Relaxed structures: Rb2SiGeH6

In Rb2SiGeH6, every Rb atom was replaced by Na, K or Cs. Each began in the structure of Rb2SiGeH6, and the atoms and the lattice relaxed within its symmetry.

Rb2SiGeH6 (Pm), relaxed in r2SCAN (our DFT code):
{"group": "Pm", "cell": {"a": 4.955, "b": 5.556, "c": 7.163, "beta": 109.18}, "sites": [["Ge", "1a", 0.4343, 0, 0.8211], ["H", "1a", 0.1191, 0, 0.8335], ["H", "1b", 0.8625, 0.5, 0.1584], ["H", "2c", 0.3538, 0.208, 0.6562], ["H", "2c", 0.6518, 0.2977, 0.343], ["Rb", "1a", 0.1135, 0, 0.2501], ["Rb", "1b", 0.8901, 0.5, 0.7517], ["Si", "1b", 0.5693, 0.5, 0.1869]]}

Rb2SiGeH6 (Pm), relaxed in PBEsol (our DFT code):
{"group": "Pm", "cell": {"a": 4.846, "b": 5.45, "c": 7.021, "beta": 108.83}, "sites": [["Ge", "1a", 0.4358, 0, 0.8333], ["H", "1a", 0.1053, 0, 0.8377], ["H", "1b", 0.8786, 0.5, 0.1563], ["H", "2c", 0.3577, 0.2123, 0.6619], ["H", "2c", 0.6467, 0.2939, 0.3366], ["Rb", "1a", 0.1174, 0, 0.2559], ["Rb", "1b", 0.8864, 0.5, 0.7457], ["Si", "1b", 0.5678, 0.5, 0.174]]}

Rb2SiGeH6 (Pm), relaxed in PBEsol+D3 (GPAW):
{"group": "Pm", "cell": {"a": 4.823, "b": 5.354, "c": 6.937, "beta": 108.72}, "sites": [["Ge", "1a", 0.4375, 0, 0.8355], ["H", "1a", 0.1019, 0, 0.8383], ["H", "1b", 0.8802, 0.5, 0.1555], ["H", "2c", 0.3582, 0.2174, 0.6603], ["H", "2c", 0.6462, 0.29, 0.3376], ["Rb", "1a", 0.1177, 0, 0.2576], ["Rb", "1b", 0.8866, 0.5, 0.7444], ["Si", "1b", 0.5674, 0.5, 0.1729]]}

Rb2SiGeH6 (Pm), relaxed in SCAN+rVV10 (VASP):
{"group": "Pm", "cell": {"a": 4.888, "b": 5.459, "c": 7.037, "beta": 108.92}, "sites": [["Ge", "1a", 0.4332, 0, 0.8247], ["H", "1a", 0.112, 0, 0.834], ["H", "1b", 0.871, 0.5, 0.1586], ["H", "2c", 0.3543, 0.211, 0.6568], ["H", "2c", 0.6504, 0.2944, 0.3421], ["Rb", "1a", 0.1149, 0, 0.2515], ["Rb", "1b", 0.8879, 0.5, 0.7497], ["Si", "1b", 0.5717, 0.5, 0.1837]]}

Na2SiGeH6 (Pm), relaxed in PBEsol (our DFT code):
{"group": "Pm", "cell": {"a": 4.318, "b": 4.899, "c": 6.134, "beta": 99.93}, "sites": [["Ge", "1b", 0.3669, 0.5, 0.838], ["H", "1a", 0.2987, 0, 0.2203], ["H", "1b", 0.7109, 0.5, 0.77], ["H", "2c", 0.248, 0.2631, 0.6557], ["H", "2c", 0.7472, 0.2293, 0.343], ["Na", "1a", 0.7975, 0, 0.7079], ["Na", "1b", 0.1976, 0.5, 0.2971], ["Si", "1a", 0.6381, 0, 0.1692]]}

Na2SiGeH6 (Pm), relaxed in PBEsol+D3 (GPAW):
{"group": "Pm", "cell": {"a": 4.239, "b": 4.784, "c": 6.05, "beta": 101.12}, "sites": [["Ge", "1b", 0.3749, 0.5, 0.8386], ["H", "1a", 0.2801, 0, 0.2129], ["H", "1b", 0.7322, 0.5, 0.7779], ["H", "2c", 0.2562, 0.2562, 0.6491], ["H", "2c", 0.7385, 0.2348, 0.3488], ["Na", "1a", 0.8077, 0, 0.7129], ["Na", "1b", 0.186, 0.5, 0.2919], ["Si", "1a", 0.6298, 0, 0.1701]]}

K2SiGeH6 (Pm), relaxed in PBEsol (our DFT code):
{"group": "Pm", "cell": {"a": 4.673, "b": 5.241, "c": 6.765, "beta": 109.42}, "sites": [["Ge", "1a", 0.4365, 0, 0.8338], ["H", "1a", 0.0921, 0, 0.8358], ["H", "1b", 0.8902, 0.5, 0.1573], ["H", "2c", 0.3559, 0.2213, 0.6552], ["H", "2c", 0.6489, 0.2853, 0.3435], ["K", "1a", 0.1175, 0, 0.2577], ["K", "1b", 0.8872, 0.5, 0.7441], ["Si", "1b", 0.5669, 0.5, 0.1739]]}

K2SiGeH6 (Pm), relaxed in PBEsol+D3 (GPAW):
{"group": "Pm", "cell": {"a": 4.63, "b": 5.119, "c": 6.666, "beta": 109.32}, "sites": [["Ge", "1a", 0.437, 0, 0.8362], ["H", "1a", 0.086, 0, 0.8368], ["H", "1b", 0.8946, 0.5, 0.1563], ["H", "2c", 0.3545, 0.228, 0.6529], ["H", "2c", 0.6503, 0.28, 0.345], ["K", "1a", 0.1197, 0, 0.2607], ["K", "1b", 0.8853, 0.5, 0.7415], ["Si", "1b", 0.5678, 0.5, 0.1727]]}

K2SiGeH6 (Pm), relaxed in SCAN+rVV10 (VASP):
{"group": "Pm", "cell": {"a": 4.707, "b": 5.228, "c": 6.778, "beta": 109.8}, "sites": [["Ge", "1a", 0.4312, 0, 0.823], ["H", "1a", 0.0963, 0, 0.8295], ["H", "1b", 0.8812, 0.5, 0.1596], ["H", "2c", 0.3502, 0.221, 0.6482], ["H", "2c", 0.6574, 0.285, 0.3516], ["K", "1a", 0.1166, 0, 0.2527], ["K", "1b", 0.8882, 0.5, 0.7493], ["Si", "1b", 0.5713, 0.5, 0.1863]]}

Cs2SiGeH6 (Pm), relaxed in PBEsol (our DFT code):
{"group": "Pm", "cell": {"a": 5.055, "b": 5.707, "c": 7.334, "beta": 108.23}, "sites": [["Cs", "1a", 0.1171, 0, 0.2529], ["Cs", "1b", 0.8859, 0.5, 0.7485], ["Ge", "1a", 0.4345, 0, 0.8317], ["H", "1a", 0.1192, 0, 0.8388], ["H", "1b", 0.8669, 0.5, 0.1566], ["H", "2c", 0.359, 0.2023, 0.6685], ["H", "2c", 0.6444, 0.3034, 0.3297], ["Si", "1b", 0.5696, 0.5, 0.1749]]}

Cs2SiGeH6 (Pm), relaxed in PBEsol+D3 (GPAW):
{"group": "Pm", "cell": {"a": 5.002, "b": 5.679, "c": 7.227, "beta": 107.46}, "sites": [["Cs", "1a", 0.1131, 0, 0.2529], ["Cs", "1b", 0.8901, 0.5, 0.749], ["Ge", "1a", 0.4368, 0, 0.8316], ["H", "1a", 0.1132, 0, 0.8348], ["H", "1b", 0.872, 0.5, 0.161], ["H", "2c", 0.3649, 0.2044, 0.6651], ["H", "2c", 0.6382, 0.3023, 0.3324], ["Si", "1b", 0.5687, 0.5, 0.1759]]}

Cs2SiGeH6 (Pm), relaxed in SCAN+rVV10 (VASP):
{"group": "Pm", "cell": {"a": 5.088, "b": 5.762, "c": 7.367, "beta": 108.15}, "sites": [["Cs", "1a", 0.1138, 0, 0.2484], ["Cs", "1b", 0.8897, 0.5, 0.7538], ["Ge", "1a", 0.4294, 0, 0.822], ["H", "1a", 0.1197, 0, 0.8289], ["H", "1b", 0.8612, 0.5, 0.1618], ["H", "2c", 0.3594, 0.1996, 0.6628], ["H", "2c", 0.6471, 0.3055, 0.3367], ["Si", "1b", 0.5731, 0.5, 0.1862]]}

Cs2SiGeH6 (Pm), held on the lattice of Rb2SiGeH6, relaxed in r2SCAN (our DFT code):
{"group": "Pm", "cell": {"a": 4.956, "b": 5.555, "c": 7.164, "beta": 109.18}, "sites": [["Cs", "1a", 0.1184, 0, 0.2489], ["Cs", "1b", 0.8835, 0.5, 0.7524], ["Ge", "1a", 0.4248, 0, 0.8219], ["H", "1a", 0.1065, 0, 0.8258], ["H", "1b", 0.8804, 0.5, 0.1694], ["H", "2c", 0.3498, 0.2065, 0.6577], ["H", "2c", 0.6533, 0.2989, 0.3406], ["Si", "1b", 0.5803, 0.5, 0.185]]}

Cs2SiGeH6 (Pm), held on the lattice of Rb2SiGeH6, relaxed in PBEsol (our DFT code):
{"group": "Pm", "cell": {"a": 4.848, "b": 5.448, "c": 7.021, "beta": 108.81}, "sites": [["Cs", "1a", 0.1225, 0, 0.2587], ["Cs", "1b", 0.8798, 0.5, 0.7426], ["Ge", "1a", 0.4307, 0, 0.8375], ["H", "1a", 0.0988, 0, 0.8361], ["H", "1b", 0.8887, 0.5, 0.1602], ["H", "2c", 0.3548, 0.2103, 0.6662], ["H", "2c", 0.6479, 0.2955, 0.3317], ["Si", "1b", 0.5743, 0.5, 0.1692]]}

Cs2SiGeH6 (Pm), held on the lattice of Rb2SiGeH6, relaxed in PBEsol+D3 (GPAW):
{"group": "Pm", "cell": {"a": 4.822, "b": 5.355, "c": 6.934, "beta": 108.67}, "sites": [["Cs", "1a", 0.1217, 0, 0.2617], ["Cs", "1b", 0.8812, 0.5, 0.74], ["Ge", "1a", 0.4347, 0, 0.8417], ["H", "1a", 0.0975, 0, 0.8382], ["H", "1b", 0.8885, 0.5, 0.1583], ["H", "2c", 0.358, 0.2149, 0.6663], ["H", "2c", 0.6444, 0.2921, 0.3308], ["Si", "1b", 0.5716, 0.5, 0.166]]}

Cs2SiGeH6 (Pm), held on the lattice of Rb2SiGeH6, relaxed in SCAN+rVV10 (VASP):
{"group": "Pm", "cell": {"a": 4.89, "b": 5.46, "c": 7.033, "beta": 108.83}, "sites": [["Cs", "1a", 0.1173, 0, 0.2514], ["Cs", "1b", 0.8843, 0.5, 0.7498], ["Ge", "1a", 0.4271, 0, 0.8257], ["H", "1a", 0.1026, 0, 0.8248], ["H", "1b", 0.8825, 0.5, 0.1682], ["H", "2c", 0.3549, 0.2092, 0.6583], ["H", "2c", 0.6491, 0.2956, 0.3404], ["Si", "1b", 0.5781, 0.5, 0.1826]]}
